Computed properties of MgCr2TaO6 (R3)

MgCr2TaO6 was built from MgV2TaO6 (R3) by replacing V by Cr.

How was it computed?
VASP relaxed the cell in r2SCAN, with PBE PAW potentials (O, Mg, Cr, Ta_pv), a 520 eV cutoff, Gaussian smearing of 0.1 eV. That geometry also served for the hybrid HSE06 (VASP).

Computing times, on virtual CPUs of a shared Intel Xeon server
Method | k-points | One run
r2SCAN (VASP) | 8×8×8 | 3.6 min on 16 CPUs
HSE06 (VASP) | 4×4×4 | 23 min on 16 CPUs
RPA@r2SCAN (VASP) | n/a | 4.5 h on 16 CPUs
One run is the wall time to compute the 10-atom cell from scratch, at fixed geometry with those k-points, plus any analysis of its bands, orbitals and charges, which differs between methods. The RPA's time for a cell covers about twenty starts of its program, on the primitive cell and several k-meshes, which count as one run.

A machine-learned potential finds that this structure, once disturbed, distorts and gains at least 11 meV per atom. The HSE06 k-mesh misses a band edge, which was reached by a step of 0.13 eV along the r2SCAN bands. Bulk MgCr2TaO6 was computed with parallel spins. At its relaxed geometry under PBEsol, one antiparallel start ends about 60 meV per magnetic atom higher, and no other order was tried. A review of the runs doubts the spin moment per atom, band gap, formation energy and volume per atom from r2SCAN (VASP), as the run may have ended in a false, metastable or unconverged electronic or spin state.

Where are the atoms?
The crystal is trigonal (R3). Its primitive cell in extended XYZ format, in Å:
10
Lattice="2.5596 1.4778 4.54 -2.5596 1.4778 4.54 0 -2.9556 4.54" pbc="T T T"
O 1.773 0.101 6.012
O -0.799 -1.586 6.012
O -0.974 1.485 6.012
O 0.751 -1.406 8.248
O -1.593 0.053 8.248
O 0.842 1.353 8.248
Mg 0 0 0.018
Cr 0 0 9.506
Cr 0 0 2.764
Ta 0 0 6.926

What does the calculation predict?
Method | Band gap (eV) | Formation energy (eV/atom) | Spin moment per atom (μB) | Volume per atom (Å³)
r2SCAN | 0.15 | −2.644 | 0.50 | 10.30
HSE06 | 1.10 | n/a | 0.50 | n/a

The r2SCAN gap is so narrow that the bands may be crossed or inverted. The machine-learned potential CHGNet 0.3.0 disagrees on the volume per atom, giving 11.28 Å³. PBEsol+DMFT in the program w2dynamics has no result, as its Monte Carlo chains stayed in different states.

What is known of its stability?
At 0 K, the machine-learned potential CHGNet 0.3.0 finds it unstable, with imaginary vibration at the zone centre (down to 82i cm⁻¹). The RPA's numerical error is about 5 meV per atom in a crystal with a clear gap and 15 in one without (40 in a magnetic metal), or at times three times that, so it doesn't resolve smaller differences. Its formation energies count from magnetic elements whose own energies can be 0.1 to 0.2 eV per atom off. In RPA@r2SCAN (VASP), at the r2SCAN geometry, this crystal's formation energy from the elements is −2.545 eV/atom.